Crystal record: Ge7Si6C3 (R3m)

The starting structure is that of Si (Fd-3m), with 7/16 of the Si replaced by Ge and 3/16 of the Si replaced by C in one ordered arrangement.

The geometry is from PBEsol (our DFT code, 420 eV cutoff) under symmetry constraints. Values from the machine-learned potential PET-OMAD-S follow a separate relaxation.

Computing times, on virtual CPUs of a shared AMD EPYC server
Method | k-points | One run
PBEsol (our DFT code) | 10×10×10 | 3 min on 4 CPUs
r2SCAN (VASP) | 10×10×10 | not given
OFR2 (VASP) | 10×10×10 | not given
PET-OMAD-S | n/a | under 1 s on 1 CPU
One run is the wall time to compute the 16-atom cell from scratch, at fixed geometry with those k-points, plus any analysis of its bands, orbitals and charges, which differs between methods.

The formation energy's elemental references include diamond-cubic C. The density of states is a broadened average over interpolated bands, and can be 20% or more from the value at the Fermi level itself.

Trigonal, R3m (No. 160, hexagonal axes), with a = 3.622 Å, c = 73.002 Å
C 3a (0, 0, 0.5595), 3a (0, 0, 0.1908), 3a (0, 0, 0.6861)
Si 3a (0, 0, 0.3137), 3a (0, 0, 0.8504), 3a (0, 0, 0.4728), 3a (0, 0, 0.8183), 3a (0, 0, 0.0602), 3a (0, 0, 0.3457)
Ge 3a (0, 0, 0.9674), 3a (0, 0, 0.5866), 3a (0, 0, 0.9344), 3a (0, 0, 0.2181), 3a (0, 0, 0.0924), 3a (0, 0, 0.4402), 3a (0, 0, 0.7137)

At 0 K, PET-OMAD-S finds no imaginary vibration in a supercell of 64 atoms. In PBEsol it is unstable against its elements.

Formation energy (eV/atom): PBEsol gives 0.406, PET-OMAD-S gives 0.373
Bulk modulus (GPa): PET-OMAD-S gives 97
Density of states within 0.4 eV of E_F (states/eV per atom): PBEsol gives 0.14